Crystal record: FeGeSi3 (Pnma)

The starting structure is that of AlSiP3 (Pnma), with Al replaced by Fe, P replaced by Si, and Si replaced by Ge.

Method
VASP relaxed the atoms and the lattice in PBE, with PBE PAW potentials (Si, Fe_pv, Ge_d), a 520 eV cutoff, Gaussian smearing of 0.1 eV and 4×3×5 k-points along the computed cell's own vectors. The spins are collinear and spin–orbit coupling is left out, so no moment has an orbital part. An atom's moment is the part within a sphere round it, so the atoms' moments needn't add up to the cell's. In a test, a search of spin orders like the one below ended with antiparallel spins for three in four known antiferromagnets, and with parallel ones for seven in eight ferromagnets.

Computing times, on virtual CPUs of a shared server
Method | k-points | Work | Runs | Total CPU time
PBE (VASP) | 4×3×5 | 1 cell of 20 atoms, relaxed | 10 | 5.9 h
A total includes any relaxation, mostly from another method's geometry, and further runs for band edges, spin states, other properties or references, whose cells and meshes can differ.

A machine-learned potential finds that the relaxed structure, once disturbed, distorts and gains about 125 meV per atom or more. The atoms moved far, or the cell changed much in shape, as it relaxed. So its bonds may not be those of the starting structure. The PBE formation energy is against the pure elements, each relaxed by the same method, and has no fitted corrections. In a test on known compounds, such values lay typically 0.05 eV per atom from measured enthalpies, and over 0.18 in one case of ten.

Results
Property | Method and value
Net spin moment of the 20-atom cell | PBE gives 0.00 μB
Formation energy | PBE gives 0.138 eV/atom
Volume | PBE gives 15.32 Å³ per atom

In PBE the state given has antiparallel spins that cancel, and no gap or one of under 0.1 eV. Its spins started with sizes of 3 μB on Fe. The crystal was first relaxed from a start with parallel spins, and two other patterns of signs were then tried at that geometry. The lower lay 2 meV per atom of Fe below the first state, so it was relaxed in its turn and is the one given. The first had no atom with a moment of 0.1 μB or more, with a net moment of 0.00 μB for this cell. So small a difference leaves the true order open. The relaxation kept the symmetry of the atoms and their starting spins. Any distortions of under 0.02 Å were then averaged out.

As the formation energy is positive, the crystal is unstable against its elements in this method.

Structure
The crystal is orthorhombic (Pnma). Its 20-atom cell in JSON:
{"lattice_angstrom": [[6.8227, 0.0, 0.0], [0.0, 8.2512, 0.0], [0.0, 0.0, 5.4441]], "species": ["Si", "Si", "Si", "Si", "Si", "Si", "Si", "Si", "Si", "Si", "Si", "Si", "Fe", "Fe", "Fe", "Fe", "Ge", "Ge", "Ge", "Ge"], "fractional": [[0.3488, 0.25, 0.4796], [0.1977, 0.581, 0.6411], [0.6977, 0.919, 0.8589], [0.3023, 0.419, 0.1411], [0.3023, 0.081, 0.1411], [0.8023, 0.419, 0.3589], [0.1977, 0.919, 0.6411], [0.6977, 0.581, 0.8589], [0.8488, 0.25, 0.0204], [0.1512, 0.75, 0.9796], [0.6512, 0.75, 0.5204], [0.8023, 0.081, 0.3589], [0.0, 0.0, 0.0], [0.5, 0.5, 0.5], [0.5, 0.0, 0.5], [0.0, 0.5, 0.0], [0.0314, 0.25, 0.6582], [0.9686, 0.75, 0.3418], [0.4686, 0.75, 0.1582], [0.5314, 0.25, 0.8418]]}

Spin moments in μB, in the same order of atoms:
PBE: 0.00 0.00 0.00 0.00 0.00 0.00 0.00 0.00 0.00 0.00 0.00 0.00 0.33 −0.33 0.33 −0.33 0.00 0.00 0.00 0.00